Relaxed structures: SrPbTi2O6

Biaxial strain was applied to SrPbTi2O6 in the (001) plane. Positive strain is tensile. Indices refer to the conventional cell of the ordered crystal (Amm2). On the tetragonal axes of the simpler crystal in which Sr and Pb aren't told apart, (001) is of the type {001}. The atoms and the rest of the lattice relaxed, so that the only stress is the imposed one.

SrPbTi2O6 (Amm2), -1% biaxial strain in the (001) plane, relaxed in PBEsol (Quantum ESPRESSO):
{"group": "Amm2", "cell": {"a": 3.854, "b": 7.699, "c": 8.179}, "sites": [["O", "2b", 0.5, 0, 0.2407], ["O", "2b", 0.5, 0, 0.7542], ["O", "4d", 0, 0.2441, 0.7461], ["O", "4e", 0.5, 0.2344, 0.494], ["Pb", "2a", 0, 0, 0.9459], ["Sr", "2a", 0, 0, 0.4617], ["Ti", "4e", 0.5, 0.2468, 0.2135]]}

SrPbTi2O6 (Amm2), -2% biaxial strain in the (001) plane, relaxed in PBEsol (Quantum ESPRESSO):
{"group": "Amm2", "cell": {"a": 3.815, "b": 7.621, "c": 8.531}, "sites": [["O", "2b", 0.5, 0, 0.2387], ["O", "2b", 0.5, 0, 0.7645], ["O", "4d", 0, 0.2437, 0.7506], ["O", "4e", 0.5, 0.2268, 0.5008], ["Pb", "2a", 0, 0, 0.9403], ["Sr", "2a", 0, 0, 0.4479], ["Ti", "4e", 0.5, 0.2488, 0.2079]]}

SrPbTi2O6 (Amm2), -3% biaxial strain in the (001) plane, relaxed in PBEsol (Quantum ESPRESSO):
{"group": "Amm2", "cell": {"a": 3.776, "b": 7.544, "c": 8.964}, "sites": [["O", "2b", 0.5, 0, 0.2383], ["O", "2b", 0.5, 0, 0.7703], ["O", "4d", 0, 0.2431, 0.754], ["O", "4e", 0.5, 0.2213, 0.5081], ["Pb", "2a", 0, 0, 0.9337], ["Sr", "2a", 0, 0, 0.437], ["Ti", "4e", 0.5, 0.2496, 0.7032]]}

SrPbTi2O6 (Amm2), -3% biaxial strain in the (001) plane, other dimensions held, relaxed in PBEsol (Quantum ESPRESSO):
{"group": "Amm2", "cell": {"a": 3.776, "b": 7.544, "c": 8.023}, "sites": [["O", "2b", 0.5, 0, 0.243], ["O", "2b", 0.5, 0, 0.7478], ["O", "4d", 0, 0.2448, 0.7441], ["O", "4e", 0.5, 0.2395, 0.4888], ["Pb", "2a", 0, 0, 0.9554], ["Sr", "2a", 0, 0, 0.4677], ["Ti", "4e", 0.5, 0.2474, 0.2151]]}
